Relaxed structures: Ag2NiSn

Biaxial strain was applied to Ag2NiSn in the (001) plane. Positive strain is tensile. The atoms and the rest of the lattice relaxed, so that the only stress is the imposed one.

Ag2NiSn (P4/nmm), -1.5% biaxial strain in the (001) plane, relaxed in PBEsol (GPAW):
{"group": "P4/nmm", "origin": 2, "cell": {"a": 4.127, "c": 7.534}, "sites": [["Ag", "2b", 0.25, 0.75, 0.5], ["Ag", "2c", 0.25, 0.25, 0.7688], ["Ni", "2a", 0.25, 0.75, 0], ["Sn", "2c", 0.25, 0.25, 0.2087]]}

Ag2NiSn (P4/nmm), -3% biaxial strain in the (001) plane, relaxed in PBEsol (GPAW):
{"group": "P4/nmm", "origin": 2, "cell": {"a": 4.064, "c": 7.753}, "sites": [["Ag", "2b", 0.25, 0.75, 0.5], ["Ag", "2c", 0.25, 0.25, 0.7679], ["Ni", "2a", 0.25, 0.75, 0], ["Sn", "2c", 0.25, 0.25, 0.2088]]}

Ag2NiSn (P4/nmm), -4.5% biaxial strain in the (001) plane, relaxed in PBEsol (GPAW):
{"group": "P4/nmm", "origin": 2, "cell": {"a": 4.001, "c": 7.967}, "sites": [["Ag", "2b", 0.25, 0.75, 0.5], ["Ag", "2c", 0.25, 0.25, 0.7664], ["Ni", "2a", 0.25, 0.75, 0], ["Sn", "2c", 0.25, 0.25, 0.2083]]}

Ag2NiSn (P4/nmm), -4.5% biaxial strain in the (001) plane, other dimensions held, relaxed in PBEsol (GPAW):
{"group": "P4/nmm", "origin": 2, "cell": {"a": 4.001, "c": 7.347}, "sites": [["Ag", "2b", 0.25, 0.75, 0.5], ["Ag", "2c", 0.25, 0.25, 0.7676], ["Ni", "2a", 0.25, 0.75, 0], ["Sn", "2c", 0.25, 0.25, 0.2139]]}
